Relaxed structures: PtNi8

In PtNi8, every Ni atom was replaced by Mn, Co or Ru. Each began in the structure of PtNi8, and the atoms and the lattice relaxed within its symmetry.

PtNi8 (I4/mmm), spin-polarized, relaxed in r2SCAN (VASP):
{"group": "I4/mmm", "cell": {"a": 7.525, "c": 3.549}, "sites": [["Ni", "8h", 0.1716, 0.1716, 0.5], ["Ni", "8i", 0, 0.3381, 0], ["Pt", "2a", 0, 0, 0]]}

PtMn8 (I4/mmm), relaxed in PBEsol (VASP):
{"group": "I4/mmm", "cell": {"a": 7.482, "c": 3.502}, "sites": [["Mn", "8h", 0.1769, 0.1769, 0.5], ["Mn", "8i", 0, 0.3404, 0], ["Pt", "2a", 0, 0, 0]]}

PtCo8 (I4/mmm), spin-polarized, relaxed in r2SCAN (VASP):
{"group": "I4/mmm", "cell": {"a": 7.599, "c": 3.562}, "sites": [["Co", "8h", 0.1724, 0.1724, 0.5], ["Co", "8i", 0, 0.3384, 0], ["Pt", "2a", 0, 0, 0]]}

PtRu8 (I4/mmm), relaxed in PBEsol (VASP):
{"group": "I4/mmm", "cell": {"a": 8.024, "c": 3.783}, "sites": [["Pt", "2a", 0, 0, 0], ["Ru", "8h", 0.17, 0.17, 0.5], ["Ru", "8i", 0, 0.3367, 0]]}

PtRu8 (I4/mmm), held on the lattice of PtNi8, relaxed in r2SCAN (VASP):
{"group": "I4/mmm", "cell": {"a": 7.525, "c": 3.549}, "sites": [["Pt", "2a", 0, 0, 0], ["Ru", "8h", 0.1688, 0.1688, 0.5], ["Ru", "8i", 0, 0.3355, 0]]}

PtRu8 (I4/mmm), held on the lattice of PtNi8, relaxed in PBEsol (VASP):
{"group": "I4/mmm", "cell": {"a": 7.482, "c": 3.527}, "sites": [["Pt", "2a", 0, 0, 0], ["Ru", "8h", 0.1687, 0.1687, 0.5], ["Ru", "8i", 0, 0.3355, 0]]}
